Hexagonal Gd3Ni13C2 from first principles

The starting structure is that of Nd3Ni13B2 (P6/mmm), with Nd replaced by Gd, and B replaced by C.

Method
VASP relaxed the atoms and the lattice in PBE+U, with PBE PAW potentials (C, Ni_pv, Gd), a 520 eV cutoff, Gaussian smearing of 0.1 eV, U = 6 eV on Gd f and 6×6×3 k-points along the computed cell's own vectors. The spins are collinear and spin–orbit coupling is left out, so no moment has an orbital part. An atom's moment is the part within a sphere round it, so the atoms' moments needn't add up to the cell's. In a test, a search of spin orders like the one below ended with antiparallel spins for three in four known antiferromagnets, and with parallel ones for seven in eight ferromagnets.

Computing times, on virtual CPUs of a shared server
Method | k-points | Work | Runs | Total CPU time
PBE+U (VASP) | 6×6×3 | 1 cell of 18 atoms, relaxed | 6 | 20 h
A total includes any relaxation, mostly from another method's geometry, and further runs for band edges, spin states, other properties or references, whose cells and meshes can differ.

The PBE+U formation energy is against the pure elements, each relaxed by the same method, and has no fitted corrections. In a test on known compounds, such values lay typically 0.05 eV per atom from measured enthalpies, and over 0.18 in one case of ten. It doesn't show whether the crystal is stable against other compounds.

Structure
The crystal is hexagonal, P6/mmm (No. 191), with a = 5.004 Å, c = 10.708 Å. These and the sites are of the conventional cell, and the computed one has 18 atoms.

Element | Site | Position | Spin moment in PBE+U (μB)
C | 2c | 1/3, 2/3, 0 | −0.02
Ni | 6i | 0, 1/2, 0.1245 | −0.10
Ni | 3g | 0, 1/2, 1/2 | −0.40
Ni | 4h | 1/3, 2/3, 0.3157 | −0.27
Gd | 2e | 0, 0, 0.3289 | 6.93
Gd | 1a | 0, 0, 0 | 6.91

Results
Net spin moment of the 18-atom cell: PBE+U gives 19.04 μB
Formation energy: PBE+U gives −0.253 eV/atom
Volume: PBE+U gives 12.90 Å³ per atom

In PBE+U the state given has antiparallel spins that don't cancel, and no gap or one of under 0.1 eV. Its spins started with sizes of 1.5 μB on Ni and 7 μB on Gd. The crystal was first relaxed from a start with the spin of Gd opposed to those of the 3d metals, and two other patterns of signs were then tried at that geometry. The first state is the one given. The nearest other had antiparallel spins that don't cancel, with a net moment of 4.85 μB for this cell, and lay 1 meV per atom of Gd or Ni above it. So small a difference leaves the true order open. The relaxation kept the symmetry of the atoms and their starting spins. Any distortions of under 0.02 Å were then averaged out.